Relaxed structures: BaAl2Si2O8

In BaAl2Si2O8, one Si atom in 6 was replaced by Ga, Ge or Sn. All runs used one cell of 39 atoms, in which the atoms and the lattice relaxed.

BaAl2Si2O8 (P-3), relaxed in PBEsol (VASP):
{"group": "P-3", "cell": {"a": 5.301, "c": 7.846}, "sites": [["Al", "2d", "1/3", "2/3", 0.7052], ["Ba", "1a", 0, 0, 0], ["O", "2d", "1/3", "2/3", 0.4873], ["O", "6g", 0.0109, 0.5773, 0.2064], ["Si", "2d", "1/3", "2/3", 0.2839]]}

Ga substituting for Si in BaAl2Si2O8 (P-3), 1 in 6, spin-polarized, relaxed in PBEsol (VASP):
{"group": "R3", "cell": {"a": 9.249, "c": 23.602}, "sites": [["Al", "3a", 0, 0, 0.0977], ["Al", "3a", 0, 0, 0.4312], ["Al", "3a", 0, 0, 0.7606], ["Al", "9b", 0.0034, 0.662, 0.9023], ["Ba", "9b", 0.0003, 0.3399, 0.3331], ["Ga", "3a", 0, 0, 0.9104], ["O", "3a", 0, 0, 0.17], ["O", "3a", 0, 0, 0.5038], ["O", "3a", 0, 0, 0.8338], ["O", "9b", 0.0049, 0.6674, 0.496], ["O", "9b", 0.0427, 0.8605, 0.5972], ["O", "9b", 0.0605, 0.8518, 0.9362], ["O", "9b", 0.068, 0.8782, 0.2617], ["O", "9b", 0.1804, 0.7085, 0.4006], ["O", "9b", 0.1833, 0.7108, 0.7362], ["O", "9b", 0.184, 0.7127, 0.0695], ["Si", "3a", 0, 0, 0.2378], ["Si", "3a", 0, 0, 0.5716], ["Si", "9b", 0.0005, 0.6671, 0.0948]]}

Ge substituting for Si in BaAl2Si2O8 (P-3), 1 in 6, relaxed in PBEsol (VASP):
{"group": "R3", "cell": {"a": 9.214, "c": 23.635}, "sites": [["Al", "3a", 0, 0, 0.2348], ["Al", "3a", 0, 0, 0.5709], ["Al", "3a", 0, 0, 0.9016], ["Al", "9b", 0.0056, 0.671, 0.7651], ["Ba", "9b", 0.0039, 0.3365, 0.3321], ["Ge", "3a", 0, 0, 0.4274], ["O", "3a", 0, 0, 0.1627], ["O", "3a", 0, 0, 0.4991], ["O", "3a", 0, 0, 0.8292], ["O", "9b", 0.0009, 0.6697, 0.5042], ["O", "9b", 0.0432, 0.8483, 0.5992], ["O", "9b", 0.0461, 0.8513, 0.2639], ["O", "9b", 0.0466, 0.851, 0.9307], ["O", "9b", 0.1841, 0.1378, 0.7359], ["O", "9b", 0.1881, 0.129, 0.0701], ["O", "9b", 0.1905, 0.7223, 0.0662], ["Si", "3a", 0, 0, 0.0951], ["Si", "3a", 0, 0, 0.7616], ["Si", "9b", 0.0001, 0.6671, 0.2385]]}

Sn substituting for Si in BaAl2Si2O8 (P-3), 1 in 6, relaxed in PBEsol (VASP):
{"group": "R3", "cell": {"a": 9.275, "c": 23.731}, "sites": [["Al", "3a", 0, 0, 0.0989], ["Al", "3a", 0, 0, 0.4248], ["Al", "3a", 0, 0, 0.7651], ["Al", "9b", 0.0042, 0.655, 0.5684], ["Ba", "9b", 0.0075, 0.3405, 0.0029], ["O", "3a", 0, 0, 0.171], ["O", "3a", 0, 0, 0.4954], ["O", "3a", 0, 0, 0.8368], ["O", "9b", 0.0057, 0.6673, 0.1627], ["O", "9b", 0.0415, 0.8599, 0.2639], ["O", "9b", 0.0661, 0.8457, 0.604], ["O", "9b", 0.0752, 0.8844, 0.9279], ["O", "9b", 0.1761, 0.7029, 0.0655], ["O", "9b", 0.1825, 0.7097, 0.7369], ["O", "9b", 0.1833, 0.7093, 0.4033], ["Si", "3a", 0, 0, 0.2383], ["Si", "3a", 0, 0, 0.9039], ["Si", "9b", 0.0013, 0.6672, 0.4284], ["Sn", "3a", 0, 0, 0.5739]]}
